Relaxed structures: In5Ga3Se8

Shear strain was applied to In5Ga3Se8 between [0001] and [1-100]. The strain is the decrease of the right angle between them, in hundredths of a radian. Only the atoms relaxed in the strained cells.

In5Ga3Se8 (P3m1), relaxed in rev-vdW-DF2 (VASP):
{"group": "P3m1", "cell": {"a": 3.952, "c": 33.054}, "sites": [["Ga", "1a", 0, 0, 0.7074], ["Ga", "1b", "1/3", "2/3", 0.546], ["Ga", "1b", "1/3", "2/3", 0.9548], ["In", "1a", 0, 0, 0.2079], ["In", "1a", 0, 0, 0.2926], ["In", "1a", 0, 0, 0.7871], ["In", "1b", "1/3", "2/3", 0.0345], ["In", "1b", "1/3", "2/3", 0.4663], ["Se", "1b", "1/3", "2/3", 0.1672], ["Se", "1b", "1/3", "2/3", 0.3333], ["Se", "1b", "1/3", "2/3", 0.6736], ["Se", "1b", "1/3", "2/3", 0.8276], ["Se", "1c", "2/3", "1/3", 0.0751], ["Se", "1c", "2/3", "1/3", 0.4257], ["Se", "1c", "2/3", "1/3", 0.5799], ["Se", "1c", "2/3", "1/3", 0.921]]}

In5Ga3Se8 (P3m1), relaxed in LDA (CP2K):
{"group": "P3m1", "cell": {"a": 3.882, "c": 32.429}, "sites": [["Ga", "1a", 0, 0, 0.7069], ["Ga", "1b", "1/3", "2/3", 0.5467], ["Ga", "1b", "1/3", "2/3", 0.9544], ["In", "1a", 0, 0, 0.2081], ["In", "1a", 0, 0, 0.2927], ["In", "1a", 0, 0, 0.7866], ["In", "1b", "1/3", "2/3", 0.0341], ["In", "1b", "1/3", "2/3", 0.467], ["Se", "1b", "1/3", "2/3", 0.167], ["Se", "1b", "1/3", "2/3", 0.3337], ["Se", "1b", "1/3", "2/3", 0.673], ["Se", "1b", "1/3", "2/3", 0.8275], ["Se", "1c", "2/3", "1/3", 0.0751], ["Se", "1c", "2/3", "1/3", 0.426], ["Se", "1c", "2/3", "1/3", 0.5807], ["Se", "1c", "2/3", "1/3", 0.9204]]}

In5Ga3Se8 (P3m1), +1.2% shear strain between [0001] and [1-100], relaxed in r2SCAN+D3(BJ) (VASP):
{"group": "Cm", "cell": {"a": 6.783, "b": 3.916, "c": 33.234, "beta": 90.69}, "sites": [["Ga", "2a", 0.1663, 0.5, 0.9553], ["Ga", "2a", 0.1671, 0.5, 0.5458], ["Ga", "2a", 0.4969, 0.5, 0.7076], ["In", "2a", 0.0011, 0, 0.7862], ["In", "2a", 0.0024, 0, 0.2921], ["In", "2a", 0.1645, 0.5, 0.4672], ["In", "2a", 0.1689, 0.5, 0.0339], ["In", "2a", 0.4993, 0.5, 0.2085], ["Se", "2a", 0.1619, 0.5, 0.6747], ["Se", "2a", 0.1638, 0.5, 0.1687], ["Se", "2a", 0.1699, 0.5, 0.826], ["Se", "2a", 0.1712, 0.5, 0.332], ["Se", "2a", 0.3289, 0, 0.4275], ["Se", "2a", 0.3311, 0, 0.9224], ["Se", "2a", 0.3356, 0, 0.5787], ["Se", "2a", 0.3378, 0, 0.0736]]}

In5Ga3Se8 (P3m1), +1.2% shear strain between [0001] and [1-100], relaxed in rev-vdW-DF2 (VASP):
{"group": "Cm", "cell": {"a": 6.845, "b": 3.952, "c": 33.053, "beta": 90.69}, "sites": [["Ga", "2a", 0.1652, 0.5, 0.9548], ["Ga", "2a", 0.1677, 0.5, 0.546], ["Ga", "2a", 0.4986, 0.5, 0.7074], ["In", "2a", 0.0011, 0, 0.2926], ["In", "2a", 0.0017, 0, 0.7871], ["In", "2a", 0.1654, 0.5, 0.4662], ["In", "2a", 0.1674, 0.5, 0.0345], ["In", "2a", 0.4993, 0.5, 0.2079], ["Se", "2a", 0.1636, 0.5, 0.6736], ["Se", "2a", 0.1637, 0.5, 0.1672], ["Se", "2a", 0.1701, 0.5, 0.3333], ["Se", "2a", 0.1705, 0.5, 0.8277], ["Se", "2a", 0.3298, 0, 0.4256], ["Se", "2a", 0.3299, 0, 0.921], ["Se", "2a", 0.3362, 0, 0.5798], ["Se", "2a", 0.3364, 0, 0.0751]]}

In5Ga3Se8 (P3m1), +1.2% shear strain between [0001] and [1-100], relaxed in LDA (CP2K):
{"group": "Cm", "cell": {"a": 6.724, "b": 3.882, "c": 32.433, "beta": 90.69}, "sites": [["Ga", "2a", 0.1658, 0.5, 0.5467], ["Ga", "2a", 0.1664, 0.5, 0.9545], ["Ga", "2a", 0.4973, 0.5, 0.7069], ["In", "2a", 0.0001, 0, 0.2081], ["In", "2a", 0.0011, 0, 0.7866], ["In", "2a", 0.0029, 0, 0.2927], ["In", "2a", 0.1635, 0.5, 0.467], ["In", "2a", 0.1694, 0.5, 0.0341], ["Se", "2a", 0.1623, 0.5, 0.673], ["Se", "2a", 0.1646, 0.5, 0.1671], ["Se", "2a", 0.17, 0.5, 0.8275], ["Se", "2a", 0.1718, 0.5, 0.3337], ["Se", "2a", 0.3279, 0, 0.426], ["Se", "2a", 0.3311, 0, 0.9205], ["Se", "2a", 0.3344, 0, 0.5807], ["Se", "2a", 0.3383, 0, 0.0751]]}

In5Ga3Se8 (P3m1), +2.4% shear strain between [0001] and [1-100], relaxed in r2SCAN+D3(BJ) (VASP):
{"group": "Cm", "cell": {"a": 6.783, "b": 3.916, "c": 33.236, "beta": 91.38}, "sites": [["Ga", "2a", 0.1655, 0.5, 0.9553], ["Ga", "2a", 0.1666, 0.5, 0.5458], ["Ga", "2a", 0.4961, 0.5, 0.7076], ["In", "2a", 0.0037, 0, 0.7862], ["In", "2a", 0.0046, 0, 0.2921], ["In", "2a", 0.1617, 0.5, 0.4671], ["In", "2a", 0.1695, 0.5, 0.0339], ["In", "2a", 0.4985, 0.5, 0.2084], ["Se", "2a", 0.1595, 0.5, 0.6747], ["Se", "2a", 0.1608, 0.5, 0.1686], ["Se", "2a", 0.1748, 0.5, 0.826], ["Se", "2a", 0.1757, 0.5, 0.3319], ["Se", "2a", 0.3238, 0, 0.4274], ["Se", "2a", 0.3282, 0, 0.9225], ["Se", "2a", 0.337, 0, 0.5787], ["Se", "2a", 0.3407, 0, 0.0737]]}

In5Ga3Se8 (P3m1), +2.4% shear strain between [0001] and [1-100], relaxed in rev-vdW-DF2 (VASP):
{"group": "Cm", "cell": {"a": 6.846, "b": 3.952, "c": 33.055, "beta": 91.38}, "sites": [["Ga", "2a", 0.1629, 0.5, 0.9548], ["Ga", "2a", 0.1676, 0.5, 0.546], ["Ga", "2a", 0.4983, 0.5, 0.7074], ["In", "2a", 0.004, 0, 0.2926], ["In", "2a", 0.0045, 0, 0.7871], ["In", "2a", 0.1631, 0.5, 0.4662], ["In", "2a", 0.1676, 0.5, 0.0345], ["In", "2a", 0.4984, 0.5, 0.2079], ["Se", "2a", 0.1607, 0.5, 0.1673], ["Se", "2a", 0.1615, 0.5, 0.6736], ["Se", "2a", 0.1751, 0.5, 0.3333], ["Se", "2a", 0.1754, 0.5, 0.8276], ["Se", "2a", 0.3251, 0, 0.4256], ["Se", "2a", 0.3257, 0, 0.921], ["Se", "2a", 0.338, 0, 0.5798], ["Se", "2a", 0.3388, 0, 0.0752]]}

In5Ga3Se8 (P3m1), +2.4% shear strain between [0001] and [1-100], relaxed in LDA (CP2K):
{"group": "Cm", "cell": {"a": 6.724, "b": 3.882, "c": 32.435, "beta": 91.38}, "sites": [["Ga", "2a", 0.162, 0.5, 0.5467], ["Ga", "2a", 0.1651, 0.5, 0.9545], ["Ga", "2a", 0.4978, 0.5, 0.7069], ["In", "2a", 0.0011, 0, 0.208], ["In", "2a", 0.0053, 0, 0.7866], ["In", "2a", 0.0073, 0, 0.2926], ["In", "2a", 0.1568, 0.5, 0.467], ["In", "2a", 0.1708, 0.5, 0.0341], ["Se", "2a", 0.161, 0.5, 0.673], ["Se", "2a", 0.1633, 0.5, 0.167], ["Se", "2a", 0.1764, 0.5, 0.8275], ["Se", "2a", 0.1784, 0.5, 0.3336], ["Se", "2a", 0.3188, 0, 0.4261], ["Se", "2a", 0.3279, 0, 0.9205], ["Se", "2a", 0.3325, 0, 0.5808], ["Se", "2a", 0.3421, 0, 0.0751]]}

In5Ga3Se8 (P3m1), +3.6% shear strain between [0001] and [1-100], relaxed in r2SCAN+D3(BJ) (VASP):
{"group": "Cm", "cell": {"a": 6.784, "b": 3.916, "c": 33.239, "beta": 92.06}, "sites": [["Ga", "2a", 0.0009, 0, 0.7076], ["Ga", "2a", 0.1545, 0.5, 0.9553], ["Ga", "2a", 0.1661, 0.5, 0.546], ["In", "2a", 0.001, 0, 0.2083], ["In", "2a", 0.011, 0, 0.2919], ["In", "2a", 0.0117, 0, 0.7862], ["In", "2a", 0.1566, 0.5, 0.4673], ["In", "2a", 0.1642, 0.5, 0.0339], ["Se", "2a", 0.1611, 0.5, 0.1685], ["Se", "2a", 0.1623, 0.5, 0.6747], ["Se", "2a", 0.1843, 0.5, 0.3318], ["Se", "2a", 0.1849, 0.5, 0.8259], ["Se", "2a", 0.3156, 0, 0.9225], ["Se", "2a", 0.3164, 0, 0.4276], ["Se", "2a", 0.3378, 0, 0.0737], ["Se", "2a", 0.3383, 0, 0.5788]]}

In5Ga3Se8 (P3m1), +3.6% shear strain between [0001] and [1-100], relaxed in rev-vdW-DF2 (VASP):
{"group": "Cm", "cell": {"a": 6.846, "b": 3.952, "c": 33.058, "beta": 92.06}, "sites": [["Ga", "2a", 0.0003, 0, 0.7072], ["Ga", "2a", 0.1575, 0.5, 0.9549], ["Ga", "2a", 0.1652, 0.5, 0.5461], ["In", "2a", 0.0002, 0, 0.2078], ["In", "2a", 0.0098, 0, 0.2925], ["In", "2a", 0.0105, 0, 0.7869], ["In", "2a", 0.1573, 0.5, 0.4664], ["In", "2a", 0.1654, 0.5, 0.0346], ["Se", "2a", 0.1603, 0.5, 0.1672], ["Se", "2a", 0.1618, 0.5, 0.6735], ["Se", "2a", 0.1829, 0.5, 0.3332], ["Se", "2a", 0.1836, 0.5, 0.8275], ["Se", "2a", 0.3171, 0, 0.4258], ["Se", "2a", 0.3183, 0, 0.9211], ["Se", "2a", 0.3375, 0, 0.5799], ["Se", "2a", 0.3388, 0, 0.0752]]}

In5Ga3Se8 (P3m1), +3.6% shear strain between [0001] and [1-100], relaxed in LDA (CP2K):
{"group": "Cm", "cell": {"a": 6.725, "b": 3.882, "c": 32.437, "beta": 92.06}, "sites": [["Ga", "2a", 0.0032, 0, 0.7068], ["Ga", "2a", 0.1536, 0.5, 0.9547], ["Ga", "2a", 0.1649, 0.5, 0.5468], ["In", "2a", 0.0006, 0, 0.2079], ["In", "2a", 0.0115, 0, 0.2925], ["In", "2a", 0.0137, 0, 0.7864], ["In", "2a", 0.1566, 0.5, 0.4671], ["In", "2a", 0.1621, 0.5, 0.0343], ["Se", "2a", 0.1605, 0.5, 0.1669], ["Se", "2a", 0.1645, 0.5, 0.6728], ["Se", "2a", 0.1849, 0.5, 0.3335], ["Se", "2a", 0.1869, 0.5, 0.8273], ["Se", "2a", 0.3144, 0, 0.9207], ["Se", "2a", 0.3162, 0, 0.4262], ["Se", "2a", 0.3357, 0, 0.0753], ["Se", "2a", 0.3373, 0, 0.5808]]}
